Crystal record: KSrBr3 (Cmcm)

The starting structure is a calculated one from the Alexandria database (agm002155581).

Method
Structure relaxed by HSE06 in our DFT code. Also run on that structure: the hybrid HISS+SOC (our DFT code). Relaxed separately: r2SCAN (our DFT code) and the machine-learned potential SevenNet-l3i5.

Computing times, on virtual CPUs of a shared Intel Xeon server
Method | k-points | One run
HSE06 (our DFT code) | 6×6×3 | 42 s on 6 CPUs
HSE06 (VASP) | 4×4×2 | not given
r2SCAN (our DFT code) | 6×6×3 | 1.8 min on 1 CPU
MS-B86bl (VASP) | 6×6×3 | not given
r2SCAN+rVV10 (our DFT code) | 6×6×3 | 46 s on 1 CPU
HISS+SOC (our DFT code) | 4×4×2 | 2.1 min on 6 CPUs
SevenNet-l3i5 | n/a | under 1 s on 1 CPU
One run is the wall time to compute the 10-atom cell from scratch, at fixed geometry with those k-points, plus any analysis of its bands, orbitals and charges, which differs between methods. Semilocal runs correct the energies, forces and stresses of HSE06 (VASP) and HISS+SOC (our DFT code) for a coarse k-mesh, and a single run's time leaves them out.

The formation energy's elemental references include the Br2 molecule. HISS is a doubly range-separated hybrid on PBE, with exact exchange only at middle range.

Structure
The crystal is orthorhombic (Cmcm). Its primitive cell in extended XYZ format, in Å:
10
Lattice="2.2315 -7.3278 0 2.2315 7.3278 0 0 0 11.1242" pbc="T T T"
K 2.231 -3.627 2.781
K 2.231 3.627 8.343
Br 2.231 6.111 2.781
Br 2.231 -6.111 8.343
Br 2.231 -1.982 6.262
Br 2.231 1.982 4.862
Br 2.231 1.982 0.7
Br 2.231 -1.982 10.425
Sr 0 0 0
Sr 0 0 5.562

K has 8 Br at 3.28 to 3.85 Å; Sr has 6 Br at 3.04 to 3.07 Å.

Stability
At 0 K, PBEsol in our DFT code finds no imaginary vibration at the zone centre.

Properties
Property | HSE06 | r2SCAN | HISS+SOC | SevenNet-l3i5
Band gap (eV) | 5.50 | 5.07 | 5.90 | n/a
Formation energy (eV/atom) | −2.201 | −2.359 | n/a | −2.089
Volume per atom (Å³) | 36.38 | 35.55 | n/a | 37.04
Bulk modulus (GPa) | n/a | n/a | n/a | 15
Harmonic-mean electron mass (m_e) | n/a | 0.365 | 0.359 | n/a
Harmonic-mean hole mass (m_e) | n/a | 1.38 | 1.20 | n/a

In HSE06 the gap is direct; the valence edge is mainly Br p; the conduction edge is mainly Br s and Sr s.